Relaxed structures: Y2PdCdSn4

In Y2PdCdSn4, every Cd atom was replaced by Zn or In. Each began in the structure of Y2PdCdSn4, and the atoms and the lattice relaxed within its symmetry.

Y2PdZnSn4 (P4/mmm), held on the lattice of Y2PdCdSn4, relaxed in PBEsol (GPAW):
{"group": "P4/mmm", "cell": {"a": 4.557, "c": 8.645}, "sites": [["Pd", "1c", 0.5, 0.5, 0], ["Sn", "4i", 0, 0.5, 0.2415], ["Y", "1a", 0, 0, 0], ["Y", "1b", 0, 0, 0.5], ["Zn", "1d", 0.5, 0.5, 0.5]]}
